Relaxed structures: Cd4SSe3

One point defect at a time was put into Cd4SSe3: Se-on-S antisite (site 1 of 2); Se vacancy (site 2 of 6); Se vacancy (site 6 of 6). The perfect cell has 32 atoms. Its lattice was held, and the atoms relaxed.

Cd4SSe3 (Pm), relaxed in HSE06:
{"group": "Pm", "cell": {"a": 7.453, "b": 4.303, "c": 14.019, "beta": 90.01}, "sites": [["Cd", "1a", 0.3244, 0, 0.0043], ["Cd", "1a", 0.3339, 0, 0.4996], ["Cd", "1a", 0.6674, 0, 0.2473], ["Cd", "1a", 0.6745, 0, 0.7571], ["Cd", "1b", 0.1591, 0.5, 0.7533], ["Cd", "1b", 0.1657, 0.5, 0.2426], ["Cd", "1b", 0.8327, 0.5, 0.5004], ["Cd", "1b", 0.8421, 0.5, 0.996], ["S", "1b", 0.1652, 0.5, 0.0598], ["S", "1b", 0.8343, 0.5, 0.813], ["Se", "1a", 0.332, 0, 0.3091], ["Se", "1a", 0.3328, 0, 0.8149], ["Se", "1a", 0.6669, 0, 0.5663], ["Se", "1a", 0.6678, 0, 0.058], ["Se", "1b", 0.1665, 0.5, 0.5637], ["Se", "1b", 0.8346, 0.5, 0.311]]}

Cd4SSe3 (Pm), relaxed in PBEsol:
{"group": "Pm", "cell": {"a": 7.373, "b": 4.257, "c": 13.884, "beta": 90.01}, "sites": [["Cd", "1a", 0.3238, 0, 0.0046], ["Cd", "1a", 0.3342, 0, 0.4992], ["Cd", "1a", 0.6676, 0, 0.2469], ["Cd", "1a", 0.6747, 0, 0.7575], ["Cd", "1b", 0.159, 0.5, 0.7532], ["Cd", "1b", 0.1654, 0.5, 0.2424], ["Cd", "1b", 0.8325, 0.5, 0.5005], ["Cd", "1b", 0.8426, 0.5, 0.9957], ["S", "1b", 0.1652, 0.5, 0.0599], ["S", "1b", 0.8343, 0.5, 0.8129], ["Se", "1a", 0.3321, 0, 0.3091], ["Se", "1a", 0.3328, 0, 0.8151], ["Se", "1a", 0.6668, 0, 0.5668], ["Se", "1a", 0.6678, 0, 0.0577], ["Se", "1b", 0.1667, 0.5, 0.5638], ["Se", "1b", 0.8344, 0.5, 0.3113]]}

A neutral Se-on-S antisite (site 1 of 2) in Cd4SSe3 (Pm), 32-atom cell, relaxed in HSE06:
32
Lattice="-7.4528 4.3027 0.0008 7.4528 4.3027 -0.0008 0.0014 -4.3027 -14.0185" pbc="T T T"
Cd 1.179 2.151 -13.962
Se 1.241 -2.151 -11.407
Se -2.477 0.007 -11.428
Se 4.976 -0.007 -11.429
S 1.23 2.151 -11.399
Cd -4.994 -0.057 -10.579
Cd 2.459 0.057 -10.58
Cd -1.249 -2.151 -10.532
Cd -1.185 2.151 -10.547
Se 2.489 0.011 -7.915
Se -1.238 2.151 -7.894
Se 6.203 2.151 -7.885
Se 2.489 4.292 -7.915
Cd -2.484 0.003 -6.989
Cd -6.206 2.151 -7.036
Cd 1.243 2.151 -6.989
Cd -2.484 4.3 -6.989
Se 1.227 6.454 -4.379
Se 1.232 2.151 -4.343
Se -2.471 4.307 -4.329
Se 4.982 4.298 -4.33
Cd -4.973 4.291 -3.482
Cd 2.48 4.315 -3.483
Cd -1.244 2.151 -3.41
Cd -1.229 6.454 -3.394
S -1.249 2.151 -0.857
Se -4.971 4.288 -0.836
Se 2.482 4.318 -0.837
S -1.23 6.454 -0.835
Cd -2.419 4.303 -0.064
Cd 5.033 4.303 -0.065
Cd 1.176 2.151 -0.042

A neutral Se-on-S antisite (site 1 of 2) in Cd4SSe3 (Pm), 32-atom cell, relaxed in PBEsol:
32
Lattice="-7.3729 4.2573 0.0008 7.3729 4.2573 -0.0008 0.0015 -4.2573 -13.8842" pbc="T T T"
Cd 1.163 2.129 -13.822
Se 1.228 -2.129 -11.298
Se -2.45 0.01 -11.324
Se 4.923 -0.01 -11.324
S 1.216 2.129 -11.288
Cd -4.939 -0.059 -10.48
Cd 2.434 0.059 -10.481
Cd -1.238 -2.129 -10.432
Cd -1.171 2.129 -10.442
Se 2.464 0.013 -7.844
Se -1.226 2.129 -7.817
Se 6.133 2.129 -7.812
Se 2.464 4.244 -7.844
Cd -6.138 2.129 -6.977
Cd -2.458 0.003 -6.916
Cd 1.229 2.129 -6.918
Cd -2.458 4.254 -6.916
Se 1.22 2.129 -4.299
Se -2.444 4.263 -4.285
Se 4.929 4.252 -4.286
Se 1.213 6.386 -4.347
Cd -1.231 2.129 -3.375
Cd -4.921 4.242 -3.445
Cd 2.452 4.273 -3.446
Cd -1.212 6.386 -3.357
S -1.236 2.129 -0.849
Se -4.918 4.241 -0.825
Se 2.455 4.274 -0.826
S -1.216 6.386 -0.827
Cd -2.39 4.258 -0.068
Cd 4.983 4.257 -0.069
Cd 1.161 2.129 -0.041

A neutral Se-on-S antisite (site 1 of 2) in Cd4SSe3 (Pm), 32-atom cell, relaxed in r2SCAN:
32
Lattice="-7.4395 4.2962 0.0004 7.4395 4.2962 -0.0004 0.0007 -4.2962 -13.9995" pbc="T T T"
Cd 1.174 2.148 -13.937
Se 1.238 -2.148 -11.39
Se -2.471 0.008 -11.417
Se 4.969 -0.008 -11.418
S 1.228 2.148 -11.38
Cd -4.982 -0.057 -10.568
Cd 2.457 0.057 -10.568
Cd -1.25 -2.148 -10.516
Cd -1.184 2.148 -10.531
Se 2.485 0.013 -7.907
Se -1.238 2.148 -7.883
Se 6.188 2.148 -7.873
Se 2.485 4.284 -7.907
Cd -2.481 0.004 -6.974
Cd -6.194 2.148 -7.034
Cd 1.24 2.148 -6.98
Cd -2.481 4.293 -6.974
Se 1.226 6.444 -4.38
Se 1.231 2.148 -4.337
Se -2.467 4.301 -4.32
Se 4.973 4.291 -4.32
Cd -4.966 4.282 -3.476
Cd 2.474 4.31 -3.476
Cd -1.241 2.148 -3.406
Cd -1.223 6.444 -3.389
S -1.247 2.148 -0.856
Se -4.964 4.28 -0.833
Se 2.475 4.312 -0.833
S -1.228 6.444 -0.835
Cd -2.415 4.297 -0.07
Cd 5.025 4.296 -0.07
Cd 1.173 2.148 -0.039

A neutral Se vacancy (site 2 of 6) in Cd4SSe3 (Pm), 32-atom cell, relaxed in HSE06:
31
Lattice="-7.4528 4.3027 0.0008 7.4528 4.3027 -0.0008 0.0014 -4.3027 -14.0185" pbc="T T T"
Cd 1.16 2.151 -13.96
S 1.284 -2.151 -11.483
Se -2.481 -0.042 -11.395
Se 4.971 0.042 -11.396
S 1.252 2.151 -11.391
Cd -1.192 2.151 -10.583
Cd -1.087 -2.151 -10.475
Cd -5.031 0.024 -10.538
Cd 2.422 -0.024 -10.539
Se -1.171 2.151 -7.917
Se 2.527 -0.052 -7.841
Se 6.528 2.151 -7.771
Se 2.527 4.355 -7.841
Cd -2.385 -0.065 -7.083
Cd -2.385 4.368 -7.083
Cd 1.309 2.151 -6.965
Cd -5.915 2.151 -6.381
Se -2.479 0.088 -4.376
Se -2.479 4.215 -4.376
Se 1.415 2.151 -4.313
Cd -5.112 3.812 -3.796
Cd 2.341 4.794 -3.797
Cd -1.058 2.151 -3.412
Cd -1.95 6.454 -3.2
Se -5.051 4.238 -1.041
Se 2.402 4.368 -1.042
S -1.253 2.151 -0.853
S -1.352 6.454 -0.772
Cd 1.203 2.151 -0.072
Cd -2.54 4.241 -0.052
Cd 4.913 4.365 -0.053

A neutral Se vacancy (site 2 of 6) in Cd4SSe3 (Pm), 32-atom cell, relaxed in PBEsol:
31
Lattice="-7.3729 4.2573 0.0008 7.3729 4.2573 -0.0008 0.0015 -4.2573 -13.8842" pbc="T T T"
Cd 1.144 2.129 -13.82
S 1.276 -2.129 -11.388
Se -2.46 -0.049 -11.284
Se 4.913 0.049 -11.285
S 1.239 2.129 -11.277
Cd -1.185 2.129 -10.485
Cd -1.065 -2.129 -10.367
Cd -4.985 0.026 -10.43
Cd 2.388 -0.026 -10.431
Se 2.491 -0.063 -7.757
Se -1.159 2.129 -7.841
Se 2.491 4.32 -7.757
Se 6.498 2.129 -7.689
Cd -2.356 -0.077 -7.024
Cd -2.356 4.334 -7.024
Cd 1.295 2.129 -6.883
Cd -5.83 2.129 -6.261
Se -2.453 0.096 -4.345
Se 1.435 2.129 -4.254
Se -2.453 4.162 -4.345
Cd -5.063 3.738 -3.779
Cd 2.31 4.776 -3.78
Cd -1.027 2.129 -3.384
Cd -1.948 6.386 -3.16
Se -5.005 4.189 -1.056
Se 2.368 4.325 -1.056
S -1.246 2.129 -0.851
S -1.342 6.386 -0.749
Cd 1.186 2.129 -0.086
Cd -2.524 4.194 -0.056
Cd 4.848 4.321 -0.057

A neutral Se vacancy (site 2 of 6) in Cd4SSe3 (Pm), 32-atom cell, relaxed in r2SCAN:
31
Lattice="-7.4395 4.2962 0.0004 7.4395 4.2962 -0.0004 0.0007 -4.2962 -13.9995" pbc="T T T"
Cd 1.155 2.148 -13.937
S 1.287 -2.148 -11.479
Se -2.479 -0.048 -11.378
Se 4.96 0.048 -11.378
S 1.25 2.148 -11.372
Cd -1.196 2.148 -10.57
Cd -1.077 -2.148 -10.453
Cd -5.026 0.026 -10.519
Cd 2.413 -0.026 -10.519
Se -1.168 2.148 -7.906
Se 2.517 -0.062 -7.826
Se 6.537 2.148 -7.753
Se 2.517 4.358 -7.826
Cd -2.38 -0.071 -7.079
Cd -2.38 4.367 -7.079
Cd 1.31 2.148 -6.95
Cd -5.897 2.148 -6.329
Se -2.474 0.095 -4.374
Se -2.474 4.202 -4.374
Se 1.44 2.148 -4.3
Cd -5.112 3.776 -3.806
Cd 2.328 4.817 -3.807
Cd -1.036 2.148 -3.412
Cd -1.982 6.444 -3.188
Se -5.045 4.228 -1.056
Se 2.394 4.365 -1.056
S -1.252 2.148 -0.856
S -1.352 6.444 -0.765
Cd 1.203 2.148 -0.084
Cd -2.542 4.231 -0.054
Cd 4.897 4.361 -0.054

A neutral Se vacancy (site 6 of 6) in Cd4SSe3 (Pm), 32-atom cell, relaxed in HSE06:
31
Lattice="-7.4528 4.3027 0.0008 7.4528 4.3027 -0.0008 0.0014 -4.3027 -14.0185" pbc="T T T"
Cd 1.266 -2.068 -13.97
Se -2.51 0.005 -11.454
S 1.222 -2.156 -11.394
Se 4.989 -0.01 -11.391
S 1.179 2.127 -11.436
Cd -5.048 -0.033 -10.588
Cd 2.414 0.002 -10.604
Cd -1.208 -2.117 -10.511
Cd -1.222 2.098 -10.447
Se 2.431 -0.056 -7.934
Se 2.475 4.235 -7.882
Se -1.401 1.905 -7.758
Se 6.126 2.155 -7.82
Cd 1.132 2.103 -7.075
Cd -2.496 4.202 -7.081
Cd -6.257 2.087 -6.979
Cd -2.662 -0.235 -6.399
Se 1.329 2.114 -4.394
Se -2.56 4.341 -4.371
Se 1.158 6.282 -4.324
Cd 3.04 4.162 -3.799
Cd 5.932 2.444 -3.683
Cd -5.08 4.141 -3.47
Cd -0.878 2.74 -3.226
Se 2.555 4.339 -1.031
S -1.25 6.554 -1.026
S -1.191 2.247 -0.8
Se -4.986 4.323 -0.822
Cd -2.418 4.433 -0.098
Cd 5.032 4.331 -0.04
Cd 1.162 6.436 -0.034

A neutral Se vacancy (site 6 of 6) in Cd4SSe3 (Pm), 32-atom cell, relaxed in PBEsol:
31
Lattice="-7.3729 4.2573 0.0008 7.3729 4.2573 -0.0008 0.0015 -4.2573 -13.8842" pbc="T T T"
Cd 1.256 -2.036 -13.837
Se -2.482 0.009 -11.36
S 1.214 -2.136 -11.283
Se 4.943 -0.01 -11.273
S 1.164 2.105 -11.329
Cd -4.989 -0.036 -10.485
Cd 2.389 0.003 -10.502
Cd -1.191 -2.084 -10.407
Cd -1.207 2.07 -10.328
Se 2.408 -0.06 -7.857
Se 2.48 4.184 -7.798
Se -1.404 1.843 -7.667
Se 6.063 2.137 -7.739
Cd 1.112 2.085 -7.019
Cd -2.457 4.145 -7.02
Cd -6.18 2.054 -6.904
Cd -2.633 -0.272 -6.261
Se 1.326 2.082 -4.361
Se -2.543 4.304 -4.339
Se 1.124 6.181 -4.272
Cd 3.003 4.115 -3.76
Cd 5.81 2.471 -3.688
Cd -5.036 4.07 -3.441
Cd -0.856 2.735 -3.193
S -1.236 6.505 -1.053
Se 2.533 4.304 -1.032
S -1.176 2.231 -0.786
Se -4.93 4.283 -0.817
Cd -2.38 4.409 -0.119
Cd 4.988 4.292 -0.034
Cd 1.14 6.376 -0.037

A neutral Se vacancy (site 6 of 6) in Cd4SSe3 (Pm), 32-atom cell, relaxed in r2SCAN:
31
Lattice="-7.4395 4.2962 0.0004 7.4395 4.2962 -0.0004 0.0007 -4.2962 -13.9995" pbc="T T T"
Cd 1.266 -2.06 -13.95
S 1.223 -2.156 -11.376
Se -2.504 0.007 -11.45
Se 4.987 -0.012 -11.37
S 1.174 2.121 -11.423
Cd -5.035 -0.038 -10.575
Cd 2.413 0.001 -10.589
Cd -1.205 -2.107 -10.493
Cd -1.221 2.089 -10.415
Se 2.427 -0.062 -7.922
Se 2.492 4.221 -7.868
Se 6.115 2.153 -7.806
Se -1.408 1.879 -7.733
Cd 1.128 2.1 -7.072
Cd -2.487 4.188 -7.073
Cd -6.24 2.073 -6.967
Cd -2.655 -0.257 -6.337
Se 1.336 2.102 -4.391
Se -2.564 4.341 -4.366
Se 1.137 6.246 -4.313
Cd 3.04 4.154 -3.794
Cd 5.87 2.492 -3.715
Cd -5.082 4.109 -3.466
Cd -0.853 2.776 -3.219
S -1.25 6.557 -1.054
Se 2.555 4.337 -1.035
S -1.187 2.25 -0.799
Se -4.979 4.317 -0.821
Cd -2.409 4.442 -0.113
Cd 5.032 4.33 -0.036
Cd 1.15 6.427 -0.039
